Relaxed structures: HfSiC2

In HfSiC2, one Si atom in 8 was replaced by P, Ga or Sb. All runs used one cell of 32 atoms, in which the atoms and the lattice relaxed.

HfSiC2 (P-4m2), relaxed in vdW-DF3-opt1 (Quantum ESPRESSO):
{"group": "P-4m2", "cell": {"a": 3.3, "c": 4.813}, "sites": [["C", "2g", 0, 0.5, 0.7159], ["Hf", "1b", 0.5, 0.5, 0], ["Si", "1d", 0, 0, 0.5]]}

HfSiC2 (P-4m2), relaxed in HSE06 (our DFT code):
{"group": "P-4m2", "cell": {"a": 3.306, "c": 4.788}, "sites": [["C", "2g", 0, 0.5, 0.716], ["Hf", "1b", 0.5, 0.5, 0], ["Si", "1d", 0, 0, 0.5]]}

P substituting for Si in HfSiC2 (P-4m2), 1 in 8, relaxed in r2SCAN (our DFT code):
{"group": "I-42m", "cell": {"a": 9.245, "c": 9.723}, "sites": [["C", "8i", 0.1178, 0.1178, 0.3955], ["C", "8i", 0.1277, 0.1277, 0.8929], ["C", "16j", 0.1239, 0.3744, 0.6085], ["Hf", "16j", 0, 0.2497, 0.2494], ["P", "2b", 0, 0, 0.5], ["Si", "2a", 0, 0, 0], ["Si", "4c", 0, 0.5, 0], ["Si", "8i", 0.2477, 0.2477, 0.5025]]}

P substituting for Si in HfSiC2 (P-4m2), 1 in 8, relaxed in PBEsol (our DFT code):
{"group": "I-42m", "cell": {"a": 9.2, "c": 9.714}, "sites": [["C", "8i", 0.1176, 0.1176, 0.3957], ["C", "8i", 0.1278, 0.1278, 0.893], ["C", "16j", 0.1237, 0.3743, 0.6086], ["Hf", "16j", 0.0003, 0.2496, 0.2493], ["P", "2b", 0, 0, 0.5], ["Si", "2a", 0, 0, 0], ["Si", "4c", 0, 0.5, 0], ["Si", "8i", 0.2473, 0.2473, 0.5023]]}

P substituting for Si in HfSiC2 (P-4m2), 1 in 8, relaxed in vdW-DF3-opt1 (Quantum ESPRESSO):
{"group": "I-42m", "cell": {"a": 9.241, "c": 9.76}, "sites": [["C", "8i", 0.1178, 0.1178, 0.3956], ["C", "8i", 0.1278, 0.1278, 0.8931], ["C", "16j", 0.1237, 0.3743, 0.6084], ["Hf", "16j", 0.0002, 0.2496, 0.2493], ["P", "2b", 0, 0, 0.5], ["Si", "2a", 0, 0, 0], ["Si", "4c", 0, 0.5, 0], ["Si", "8i", 0.2474, 0.2474, 0.5023]]}

P substituting for Si in HfSiC2 (P-4m2), 1 in 8, relaxed in HSE06 (our DFT code):
{"group": "I-42m", "cell": {"a": 9.267, "c": 9.66}, "sites": [["C", "8i", 0.1174, 0.1174, 0.3964], ["C", "8i", 0.1278, 0.1278, 0.8935], ["C", "16j", 0.1239, 0.374, 0.6079], ["Hf", "16j", 0.0002, 0.2497, 0.2493], ["P", "2b", 0, 0, 0.5], ["Si", "2a", 0, 0, 0], ["Si", "4c", 0, 0.5, 0], ["Si", "8i", 0.2475, 0.2475, 0.5023]]}

Ga substituting for Si in HfSiC2 (P-4m2), 1 in 8, relaxed in r2SCAN (our DFT code):
{"group": "I-42m", "cell": {"a": 9.392, "c": 9.571}, "sites": [["C", "8i", 0.122, 0.122, 0.8928], ["C", "8i", 0.1373, 0.1373, 0.3847], ["C", "16j", 0.1237, 0.3747, 0.1071], ["Ga", "2b", 0, 0, 0.5], ["Hf", "16j", 0.0007, 0.2508, 0.7503], ["Si", "2a", 0, 0, 0], ["Si", "4c", 0, 0.5, 0], ["Si", "8i", 0.2461, 0.2461, 0.9987]]}

Ga substituting for Si in HfSiC2 (P-4m2), 1 in 8, relaxed in PBEsol (our DFT code):
{"group": "I-42m", "cell": {"a": 9.354, "c": 9.549}, "sites": [["C", "8i", 0.122, 0.122, 0.8927], ["C", "8i", 0.1371, 0.1371, 0.3851], ["C", "16j", 0.1236, 0.3745, 0.1072], ["Ga", "2b", 0, 0, 0.5], ["Hf", "16j", 0.0009, 0.2507, 0.7501], ["Si", "2a", 0, 0, 0], ["Si", "4c", 0, 0.5, 0], ["Si", "8i", 0.2458, 0.2458, 0.9992]]}

Ga substituting for Si in HfSiC2 (P-4m2), 1 in 8, relaxed in vdW-DF3-opt1 (Quantum ESPRESSO):
{"group": "I-42m", "cell": {"a": 9.395, "c": 9.591}, "sites": [["C", "8i", 0.1219, 0.1219, 0.8929], ["C", "8i", 0.1375, 0.1375, 0.3852], ["C", "16j", 0.1234, 0.3745, 0.1071], ["Ga", "2b", 0, 0, 0.5], ["Hf", "16j", 0.001, 0.2507, 0.75], ["Si", "2a", 0, 0, 0], ["Si", "4c", 0, 0.5, 0], ["Si", "8i", 0.2457, 0.2457, 0.9992]]}

Sb substituting for Si in HfSiC2 (P-4m2), 1 in 8, relaxed in r2SCAN (our DFT code):
{"group": "I-42m", "cell": {"a": 9.364, "c": 9.784}, "sites": [["C", "8i", 0.1223, 0.1223, 0.8933], ["C", "8i", 0.1399, 0.1399, 0.38], ["C", "16j", 0.1245, 0.375, 0.6072], ["Hf", "16j", 0.002, 0.2531, 0.7544], ["Sb", "2b", 0, 0, 0.5], ["Si", "2a", 0, 0, 0], ["Si", "4c", 0, 0.5, 0], ["Si", "8i", 0.244, 0.244, 0.0008]]}

Sb substituting for Si in HfSiC2 (P-4m2), 1 in 8, relaxed in PBEsol (our DFT code):
{"group": "I-42m", "cell": {"a": 9.32, "c": 9.771}, "sites": [["C", "8i", 0.1223, 0.1223, 0.8933], ["C", "8i", 0.1399, 0.1399, 0.3801], ["C", "16j", 0.1245, 0.3749, 0.6072], ["Hf", "16j", 0.0021, 0.2531, 0.7544], ["Sb", "2b", 0, 0, 0.5], ["Si", "2a", 0, 0, 0], ["Si", "4c", 0, 0.5, 0], ["Si", "8i", 0.244, 0.244, 0.0012]]}

Sb substituting for Si in HfSiC2 (P-4m2), 1 in 8, relaxed in vdW-DF3-opt1 (Quantum ESPRESSO):
{"group": "I-42m", "cell": {"a": 9.365, "c": 9.815}, "sites": [["C", "8i", 0.122, 0.122, 0.8935], ["C", "8i", 0.1413, 0.1413, 0.3794], ["C", "16j", 0.1246, 0.3752, 0.607], ["Hf", "16j", 0.0024, 0.2532, 0.7544], ["Sb", "2b", 0, 0, 0.5], ["Si", "2a", 0, 0, 0], ["Si", "4c", 0, 0.5, 0], ["Si", "8i", 0.2435, 0.2435, 0.0011]]}

Sb substituting for Si in HfSiC2 (P-4m2), 1 in 8, relaxed in HSE06 (our DFT code):
{"group": "I-42m", "cell": {"a": 9.386, "c": 9.712}, "sites": [["C", "8i", 0.1226, 0.1226, 0.8936], ["C", "8i", 0.1386, 0.1386, 0.3828], ["C", "16j", 0.1246, 0.3751, 0.6067], ["Hf", "16j", 0.0017, 0.2528, 0.754], ["Sb", "2b", 0, 0, 0.5], ["Si", "2a", 0, 0, 0], ["Si", "4c", 0, 0.5, 0], ["Si", "8i", 0.2442, 0.2442, 0.0013]]}
